Relaxed structures: CaPdIn4

In CaPdIn4, every In atom was replaced by Al, Ga, Sn or Pb. Each began in the structure of CaPdIn4, and the atoms and the lattice relaxed within its symmetry.

CaPdIn4 (Cmcm), relaxed in r2SCAN (VASP):
{"group": "Cmcm", "cell": {"a": 4.509, "b": 16.73, "c": 7.547}, "sites": [["Ca", "4c", 0, 0.3719, 0.75], ["In", "4a", 0, 0, 0], ["In", "4c", 0, 0.4352, 0.25], ["In", "8f", 0, 0.183, 0.5496], ["Pd", "4c", 0, 0.2743, 0.25]]}

CaPdIn4 (Cmcm), relaxed in PBEsol (GPAW):
{"group": "Cmcm", "cell": {"a": 4.464, "b": 16.563, "c": 7.435}, "sites": [["Ca", "4c", 0, 0.3715, 0.75], ["In", "4a", 0, 0, 0], ["In", "4c", 0, 0.436, 0.25], ["In", "8f", 0, 0.1823, 0.549], ["Pd", "4c", 0, 0.2747, 0.25]]}

CaPdAl4 (Cmcm), relaxed in PBEsol (GPAW):
{"group": "Cmcm", "cell": {"a": 4.194, "b": 15.675, "c": 6.75}, "sites": [["Al", "4a", 0, 0, 0], ["Al", "4c", 0, 0.431, 0.25], ["Al", "8f", 0, 0.1829, 0.5525], ["Ca", "4c", 0, 0.3777, 0.75], ["Pd", "4c", 0, 0.2755, 0.25]]}

CaPdGa4 (Cmcm), relaxed in PBEsol (GPAW):
{"group": "Cmcm", "cell": {"a": 4.246, "b": 15.445, "c": 6.661}, "sites": [["Ca", "4c", 0, 0.3738, 0.75], ["Ga", "4a", 0, 0, 0], ["Ga", "4c", 0, 0.4384, 0.25], ["Ga", "8f", 0, 0.1783, 0.5504], ["Pd", "4c", 0, 0.2791, 0.25]]}

CaPdSn4 (Cmcm), relaxed in PBEsol (GPAW):
{"group": "Cmcm", "cell": {"a": 4.466, "b": 17.582, "c": 7.428}, "sites": [["Ca", "4c", 0, 0.3738, 0.75], ["Pd", "4c", 0, 0.2877, 0.25], ["Sn", "4a", 0, 0, 0], ["Sn", "4c", 0, 0.4401, 0.25], ["Sn", "8f", 0, 0.1855, 0.5365]]}

CaPdPb4 (Cmcm), unstable to distortion according to a learned potential, relaxed in PBEsol (GPAW):
{"group": "Cmcm", "cell": {"a": 4.62, "b": 18.356, "c": 7.619}, "sites": [["Ca", "4c", 0, 0.3687, 0.75], ["Pb", "4a", 0, 0, 0], ["Pb", "4c", 0, 0.4346, 0.25], ["Pb", "8f", 0, 0.1845, 0.5364], ["Pd", "4c", 0, 0.2824, 0.25]]}

CaPdPb4 (Cmcm), held on the lattice of CaPdIn4, relaxed in r2SCAN (VASP):
{"group": "Cmcm", "cell": {"a": 4.507, "b": 16.727, "c": 7.548}, "sites": [["Ca", "4c", 0, 0.3655, 0.75], ["Pb", "4a", 0, 0, 0], ["Pb", "4c", 0, 0.446, 0.25], ["Pb", "8f", 0, 0.1825, 0.5356], ["Pd", "4c", 0, 0.2853, 0.25]]}

CaPdPb4 (Cmcm), held on the lattice of CaPdIn4, relaxed in PBEsol (GPAW):
{"group": "Cmcm", "cell": {"a": 4.464, "b": 16.563, "c": 7.435}, "sites": [["Ca", "4c", 0, 0.3666, 0.75], ["Pb", "4a", 0, 0, 0], ["Pb", "4c", 0, 0.4451, 0.25], ["Pb", "8f", 0, 0.1819, 0.5359], ["Pd", "4c", 0, 0.2842, 0.25]]}
